Relaxed structures: CuSnO2

Sheets with different numbers of (001) layers were taken from layered CuSnO2, stacked as in the bulk. Indices refer to the conventional cell of the ordered crystal (P4mm). Each sheet stands free in vacuum, and its atoms and in-plane lattice relaxed.

A sheet of CuSnO2 (P4mm), 3 layers, relaxed in PBE+D3(BJ) (VASP):
12
Lattice="3.8397 0 0 0 3.8397 0 0 0 22.807" pbc="T T F"
Sn 0 0 6.41
O 1.92 0 7.595
O 0 1.92 7.595
Cu 1.92 1.92 7.964
Sn 0 0 10.643
O 1.92 0 11.831
O 0 1.92 11.831
Cu 1.92 1.92 12.179
Sn 0 0 14.859
O 1.92 0 16.043
O 0 1.92 16.043
Cu 1.92 1.92 16.382
